Al2ZrN2 (R-3m)

This crystal was built from Sc2ZrN2 (R-3m) by replacing Sc by Al.

Method
Our DFT code relaxed the cell in r2SCAN+D3(BJ), with our DFT code's soft PAW datasets, plane waves to 500 eV, Gaussian smearing of 0.1 eV. That geometry also served for RPA@r2SCAN (VASP). A copy was also relaxed with the hybrid HSE06+D3(BJ) (our DFT code) and rVV10 (our DFT code).

Computing times, on virtual CPUs of a shared AMD EPYC server
Method | k-points | One run
r2SCAN+D3(BJ) (our DFT code) | 13×13×13 | 50 s on 1 CPU
rVV10 (our DFT code) | 13×13×13 | 36 s on 1 CPU
r2SCAN+rVV10 (VASP) | 13×13×13 | not given
HSE06+D3(BJ) (our DFT code) | 12×12×12 | 24 s on 8 CPUs
RPA@r2SCAN (VASP) | n/a | not given
One run is the wall time to compute the 5-atom cell from scratch, at fixed geometry with those k-points, plus any analysis of its bands, orbitals and charges, which differs between methods. The RPA's time for a cell covers about twenty starts of its program, on the primitive cell and several k-meshes, which count as one run.

The RPA's numerical error is about 5 meV per atom in a crystal with a clear gap and 15 in one without, or at times three times that, so it doesn't resolve smaller differences. HSE06+D3(BJ) (our DFT code): In tests on layered crystals, this functional made a layer's own lattice about 1% too small, and put the layers about 3% too close. HSE06+D3(BJ) tends to make a metal's bands too wide and its moments too large, so a GGA is often nearer to measurement. The density of states is a broadened average over interpolated bands, and can be 20% or more from the value at the Fermi level itself.

Structure
{"space_group": "R-3m (No. 166, hexagonal axes)", "abc_angstrom": [2.976, 2.976, 22.466], "angles": [90, 90, 120], "sites": [["N", "6c", 0, 0, 0.4069], ["Al", "6c", 0, 0, 0.2197], ["Zr", "3a", 0, 0, 0]]}

Properties
Property | Method and value
Formation energy (eV/atom) | r2SCAN+D3(BJ) gives −1.174, HSE06+D3(BJ) gives −1.156, rVV10 gives −1.021, RPA@r2SCAN gives −1.078
Volume per atom (Å³) | r2SCAN+D3(BJ) gives 11.48, HSE06+D3(BJ) gives 11.13, rVV10 gives 11.98
Bulk modulus (GPa) | rVV10 gives 158
Density of states at E_F (states/eV per atom) | r2SCAN+D3(BJ) gives 0.22, HSE06+D3(BJ) gives 0.19, rVV10 gives 0.24
Shear modulus (GPa) | rVV10 gives 104
Highest phonon at Γ (cm⁻¹) | r2SCAN+D3(BJ) gives 568, rVV10 gives 515

It has no band gap in r2SCAN+D3(BJ). It has none in HSE06+D3(BJ) either.

Stability
At 0 K, r2SCAN+D3(BJ) finds no imaginary vibration at the zone centre.